Relaxed structures: Al2Ge4O11

A uniaxial stress strained Al2Ge4O11 along [010]. Positive strain is tensile. Indices refer to the conventional cell of the ordered crystal (P-1). The atoms and the rest of the lattice relaxed, so that the only stress is the imposed one.

Al2Ge4O11 (P-1), -1% uniaxial strain along [010], relaxed in r2SCAN+D3(BJ) (VASP):
{"group": "P-1", "cell": {"a": 5.246, "b": 5.285, "c": 9.466, "alpha": 79.04, "beta": 85.03, "gamma": 62.1}, "sites": [["Al", "2i", 0.3152, 0.3116, 0.0002], ["Ge", "2i", 0.0129, 0.7425, 0.6965], ["Ge", "2i", 0.3642, 0.1023, 0.6918], ["O", "1e", 0.5, 0.5, 0], ["O", "2i", 0.0049, 0.401, 0.1222], ["O", "2i", 0.0669, 0.0491, 0.6702], ["O", "2i", 0.2806, 0.4616, 0.6175], ["O", "2i", 0.3214, 0.1426, 0.3834], ["O", "2i", 0.4446, 0.0485, 0.8759]]}

Al2Ge4O11 (P-1), -1% uniaxial strain along [010], relaxed in rev-vdW-DF2 (VASP):
{"group": "P-1", "cell": {"a": 5.278, "b": 5.325, "c": 9.604, "alpha": 79.01, "beta": 84.88, "gamma": 62.12}, "sites": [["Al", "2i", 0.3154, 0.312, 0.0002], ["Ge", "2i", 0.012, 0.7434, 0.6981], ["Ge", "2i", 0.363, 0.1027, 0.6943], ["O", "1e", 0.5, 0.5, 0], ["O", "2i", 0.0048, 0.3999, 0.1213], ["O", "2i", 0.0635, 0.0528, 0.6703], ["O", "2i", 0.2815, 0.4619, 0.6193], ["O", "2i", 0.3228, 0.1434, 0.3812], ["O", "2i", 0.4428, 0.0485, 0.8773]]}

Al2Ge4O11 (P-1), -0.5% uniaxial strain along [010], relaxed in r2SCAN+D3(BJ) (VASP):
{"group": "P-1", "cell": {"a": 5.273, "b": 5.282, "c": 9.453, "alpha": 79.04, "beta": 85.06, "gamma": 61.95}, "sites": [["Al", "2i", 0.3151, 0.3123, 0.0003], ["Ge", "2i", 0.0119, 0.7447, 0.6964], ["Ge", "2i", 0.3638, 0.103, 0.6914], ["O", "1e", 0.5, 0.5, 0], ["O", "2i", 0.0054, 0.3994, 0.1221], ["O", "2i", 0.0678, 0.05, 0.67], ["O", "2i", 0.2789, 0.4632, 0.6172], ["O", "2i", 0.3211, 0.1405, 0.3837], ["O", "2i", 0.4441, 0.0488, 0.8758]]}

Al2Ge4O11 (P-1), -0.5% uniaxial strain along [010], relaxed in rev-vdW-DF2 (VASP):
{"group": "P-1", "cell": {"a": 5.305, "b": 5.321, "c": 9.592, "alpha": 79.06, "beta": 84.94, "gamma": 61.97}, "sites": [["Al", "2i", 0.3154, 0.3128, 0.0003], ["Ge", "2i", 0.0111, 0.745, 0.6981], ["Ge", "2i", 0.3627, 0.1029, 0.694], ["O", "1e", 0.5, 0.5, 0], ["O", "2i", 0.0053, 0.3985, 0.1211], ["O", "2i", 0.0644, 0.0532, 0.67], ["O", "2i", 0.2801, 0.463, 0.6191], ["O", "2i", 0.3224, 0.1419, 0.3815], ["O", "2i", 0.4424, 0.0486, 0.8772]]}

Al2Ge4O11 (P-1), +0.5% uniaxial strain along [010], relaxed in r2SCAN+D3(BJ) (VASP):
{"group": "P-1", "cell": {"a": 5.274, "b": 5.326, "c": 9.435, "alpha": 85.17, "beta": 79.14, "gamma": 61.64}, "sites": [["Al", "2i", 0.3138, 0.315, 0.0005], ["Ge", "2i", 0.1034, 0.363, 0.6911], ["Ge", "2i", 0.2519, 0.9902, 0.3034], ["O", "1e", 0.5, 0.5, 0], ["O", "2i", 0.0492, 0.4431, 0.8757], ["O", "2i", 0.0509, 0.0696, 0.6697], ["O", "2i", 0.137, 0.3206, 0.384], ["O", "2i", 0.3964, 0.0065, 0.1216], ["O", "2i", 0.4654, 0.2755, 0.617]]}

Al2Ge4O11 (P-1), +0.5% uniaxial strain along [010], relaxed in rev-vdW-DF2 (VASP):
{"group": "P-1", "cell": {"a": 5.313, "b": 5.358, "c": 9.57, "alpha": 85.05, "beta": 79.16, "gamma": 61.66}, "sites": [["Al", "2i", 0.3143, 0.3152, 0.0005], ["Ge", "2i", 0.1029, 0.362, 0.6936], ["Ge", "2i", 0.2519, 0.9909, 0.3019], ["O", "1e", 0.5, 0.5, 0], ["O", "2i", 0.0488, 0.4415, 0.8771], ["O", "2i", 0.0539, 0.0662, 0.6696], ["O", "2i", 0.1389, 0.3218, 0.3819], ["O", "2i", 0.3958, 0.0063, 0.1207], ["O", "2i", 0.4648, 0.2767, 0.6189]]}

Al2Ge4O11 (P-1), +1% uniaxial strain along [010], relaxed in r2SCAN+D3(BJ) (VASP):
{"group": "P-1", "cell": {"a": 5.271, "b": 5.352, "c": 9.425, "alpha": 85.25, "beta": 79.23, "gamma": 61.48}, "sites": [["Al", "2i", 0.3145, 0.3149, 0.0006], ["Ge", "2i", 0.1029, 0.3627, 0.691], ["Ge", "2i", 0.2508, 0.9912, 0.3033], ["O", "1e", 0.5, 0.5, 0], ["O", "2i", 0.0491, 0.4426, 0.8757], ["O", "2i", 0.0505, 0.0705, 0.6696], ["O", "2i", 0.1361, 0.3204, 0.3841], ["O", "2i", 0.3952, 0.0071, 0.1213], ["O", "2i", 0.4656, 0.2738, 0.617]]}

Al2Ge4O11 (P-1), +1% uniaxial strain along [010], relaxed in rev-vdW-DF2 (VASP):
{"group": "P-1", "cell": {"a": 5.309, "b": 5.385, "c": 9.557, "alpha": 85.13, "beta": 79.24, "gamma": 61.5}, "sites": [["Al", "2i", 0.315, 0.3151, 0.0006], ["Ge", "2i", 0.1027, 0.3616, 0.6933], ["Ge", "2i", 0.2505, 0.9919, 0.3019], ["O", "1e", 0.5, 0.5, 0], ["O", "2i", 0.0488, 0.4411, 0.877], ["O", "2i", 0.054, 0.0669, 0.6695], ["O", "2i", 0.1378, 0.3216, 0.3821], ["O", "2i", 0.3945, 0.0069, 0.1205], ["O", "2i", 0.4654, 0.275, 0.6187]]}

Al2Ge4O11 (P-1), +1% uniaxial strain along [010], other dimensions held, relaxed in r2SCAN+D3(BJ) (VASP):
{"group": "P-1", "cell": {"a": 5.29, "b": 5.352, "c": 9.442, "alpha": 85.06, "beta": 79.05, "gamma": 61.56}, "sites": [["Al", "2i", 0.3144, 0.3152, 0.0005], ["Ge", "2i", 0.103, 0.3631, 0.6915], ["Ge", "2i", 0.2517, 0.9905, 0.3032], ["O", "1e", 0.5, 0.5, 0], ["O", "2i", 0.0478, 0.0729, 0.6701], ["O", "2i", 0.0495, 0.4426, 0.876], ["O", "2i", 0.1344, 0.3201, 0.3836], ["O", "2i", 0.3957, 0.0069, 0.1213], ["O", "2i", 0.4649, 0.2728, 0.6172]]}

Al2Ge4O11 (P-1), +1% uniaxial strain along [010], other dimensions held, relaxed in rev-vdW-DF2 (VASP):
{"group": "P-1", "cell": {"a": 5.329, "b": 5.385, "c": 9.582, "alpha": 84.95, "beta": 79.09, "gamma": 61.58}, "sites": [["Al", "2i", 0.3149, 0.3155, 0.0005], ["Ge", "2i", 0.1024, 0.3619, 0.6942], ["Ge", "2i", 0.2518, 0.9912, 0.3015], ["O", "1e", 0.5, 0.5, 0], ["O", "2i", 0.0491, 0.441, 0.8774], ["O", "2i", 0.0509, 0.0693, 0.67], ["O", "2i", 0.1365, 0.3214, 0.3813], ["O", "2i", 0.3951, 0.0067, 0.1203], ["O", "2i", 0.4642, 0.274, 0.6192]]}
